Relaxed structures: Pb4S3Se

Films of Pb4S3Se were cut with (001) or (010) faces. Each has the bulk's composition, and bare surfaces. Indices refer to the conventional cell of the ordered crystal (Pmmn). On the cubic axes of the simpler crystal in which S and Se aren't told apart, (001) is of the type {110} and (010) is of the type {100}. The in-plane lattice was held at the bulk's, and all atoms relaxed.

Pb4S3Se (Pmmn), relaxed in HSE06 (VASP):
{"group": "Pmmn", "origin": 2, "cell": {"a": 4.247, "b": 6.037, "c": 17.009}, "sites": [["Pb", "2a", 0.25, 0.25, 0.1931], ["Pb", "2a", 0.25, 0.25, 0.4388], ["Pb", "2a", 0.25, 0.25, 0.6853], ["Pb", "2a", 0.25, 0.25, 0.932], ["S", "2b", 0.25, 0.75, 0.1915], ["S", "2b", 0.25, 0.75, 0.4381], ["S", "2b", 0.25, 0.75, 0.6843], ["Se", "2b", 0.25, 0.75, 0.9369]]}

Pb4S3Se (Pmmn), relaxed in PBEsol (GPAW):
{"group": "Pmmn", "origin": 2, "cell": {"a": 4.202, "b": 5.947, "c": 16.824}, "sites": [["Pb", "2a", 0.25, 0.25, 0.1933], ["Pb", "2a", 0.25, 0.25, 0.4389], ["Pb", "2a", 0.25, 0.25, 0.6851], ["Pb", "2a", 0.25, 0.25, 0.9316], ["S", "2b", 0.25, 0.75, 0.1916], ["S", "2b", 0.25, 0.75, 0.4381], ["S", "2b", 0.25, 0.75, 0.6841], ["Se", "2b", 0.25, 0.75, 0.9368]]}

The (001) surface of Pb4S3Se (Pmmn), 16.8 Å film, relaxed in HSE06 (VASP):
16
Lattice="4.2465 0 0 0 6.0372 0 0 0 27.6936" pbc="T T F"
Pb 0 0 6.389
Se 0 3.019 6.398
S 2.123 0 8.145
Pb 2.123 3.019 8.313
Pb 0 0 10.72
S 0 3.019 10.856
S 2.123 0 12.54
Pb 2.123 3.019 12.676
Pb 0 0 15.018
S 0 3.019 15.154
S 2.123 0 16.838
Pb 2.123 3.019 16.973
Pb 0 0 19.381
S 0 3.019 19.548
Se 2.123 0 21.295
Pb 2.123 3.019 21.305

The (001) surface of Pb4S3Se (Pmmn), 16.8 Å film, relaxed in PBEsol (GPAW):
16
Lattice="4.2018 0 0 0 5.9467 0 0 0 27.6936" pbc="T T F"
Se 0 2.973 6.522
Pb 0 0 6.637
S 2.101 0 8.433
Pb 2.101 2.973 8.484
Pb 0 0 10.792
S 0 2.973 10.84
S 2.101 0 12.675
Pb 2.101 2.973 12.723
Pb 0 0 14.97
S 0 2.973 15.019
S 2.101 0 16.854
Pb 2.101 2.973 16.901
Pb 0 0 19.21
S 0 2.973 19.261
Pb 2.101 2.973 21.056
Se 2.101 0 21.172

The (001) surface of Pb4S3Se (Pmmn), 16.8 Å film, relaxed in r2SCAN (VASP):
16
Lattice="4.2587 0 0 0 6.0285 0 0 0 27.6936" pbc="T T F"
Pb 0 0 6.433
Se 0 3.014 6.406
S 2.129 0 8.21
Pb 2.129 3.014 8.342
Pb 0 0 10.725
S 0 3.014 10.837
S 2.129 0 12.573
Pb 2.129 3.014 12.685
Pb 0 0 15.009
S 0 3.014 15.12
S 2.129 0 16.857
Pb 2.129 3.014 16.968
Pb 0 0 19.352
S 0 3.014 19.483
Se 2.129 0 21.288
Pb 2.129 3.014 21.261

The (010) surface of Pb4S3Se (Pmmn), 9.0 Å film, relaxed in HSE06 (VASP):
24
Lattice="17.0087 0 0 0 4.2465 0 0 0 18.9675" pbc="T T F"
Se 15.819 0 6.47
Pb 1.292 2.123 6.53
S 3.108 0 6.592
S 7.303 0 6.599
S 11.496 0 6.598
Pb 5.485 2.123 6.613
Pb 9.678 2.123 6.615
Pb 13.86 2.123 6.606
Pb 3.284 0 9.484
Pb 7.482 0 9.484
Pb 11.687 0 9.484
Pb 15.898 0 9.484
Se 1.054 2.123 9.484
S 5.352 2.123 9.484
S 9.554 2.123 9.484
S 13.762 2.123 9.484
S 3.108 0 12.376
S 7.303 0 12.369
S 11.496 0 12.37
Pb 1.292 2.123 12.438
Pb 5.485 2.123 12.354
Pb 9.678 2.123 12.353
Pb 13.86 2.123 12.362
Se 15.819 0 12.498

The (010) surface of Pb4S3Se (Pmmn), 9.0 Å film, relaxed in PBEsol (GPAW):
24
Lattice="16.824 0 0 0 4.2018 0 0 0 18.9675" pbc="T T F"
Se 15.679 0 6.503
S 3.111 0 6.623
S 7.258 0 6.628
S 11.404 0 6.627
Pb 1.248 2.101 6.56
Pb 5.394 2.101 6.644
Pb 9.54 2.101 6.645
Pb 13.675 2.101 6.639
Pb 3.255 0 9.484
Pb 7.402 0 9.484
Pb 11.559 0 9.484
Pb 15.724 0 9.484
Se 1.041 2.101 9.484
S 5.292 2.101 9.484
S 9.444 2.101 9.484
S 13.603 2.101 9.484
S 3.111 0 12.344
S 7.258 0 12.339
S 11.404 0 12.34
Pb 5.394 2.101 12.323
Pb 9.54 2.101 12.323
Pb 13.675 2.101 12.328
Pb 1.248 2.101 12.407
Se 15.679 0 12.464

The (010) surface of Pb4S3Se (Pmmn), 9.0 Å film, relaxed in r2SCAN (VASP):
24
Lattice="17.0517 0 0 0 4.2587 0 0 0 18.9675" pbc="T T F"
Se 15.861 0 6.466
Pb 1.29 2.129 6.521
S 3.121 0 6.591
S 7.326 0 6.598
S 11.53 0 6.598
Pb 5.494 2.129 6.604
Pb 9.697 2.129 6.605
Pb 13.888 2.129 6.594
Pb 3.299 0 9.484
Pb 7.506 0 9.484
Pb 11.721 0 9.484
Pb 15.942 0 9.484
Se 1.056 2.129 9.484
S 5.363 2.129 9.484
S 9.575 2.129 9.484
S 13.793 2.129 9.484
S 3.121 0 12.376
S 7.326 0 12.369
S 11.53 0 12.37
Pb 1.29 2.129 12.447
Pb 5.494 2.129 12.364
Pb 9.697 2.129 12.362
Pb 13.888 2.129 12.374
Se 15.861 0 12.502
